Relaxed structures: Cs2PbSnI6

In Cs2PbSnI6, every I atom was replaced by Cl or Br. Each began in the structure of Cs2PbSnI6, and the atoms and the lattice relaxed within its symmetry.

Cs2PbSnBr6 (P4/m), held on the lattice of Cs2PbSnI6, relaxed in PBEsol (GPAW):
{"group": "P4/m", "cell": {"a": 8.56, "c": 6.318}, "sites": [["Br", "1a", 0, 0, 0], ["Br", "1c", 0.5, 0.5, 0], ["Br", "4k", 0.2178, 0.2766, 0.5], ["Cs", "2e", 0, 0.5, 0], ["Pb", "1d", 0.5, 0.5, 0.5], ["Sn", "1b", 0, 0, 0.5]]}
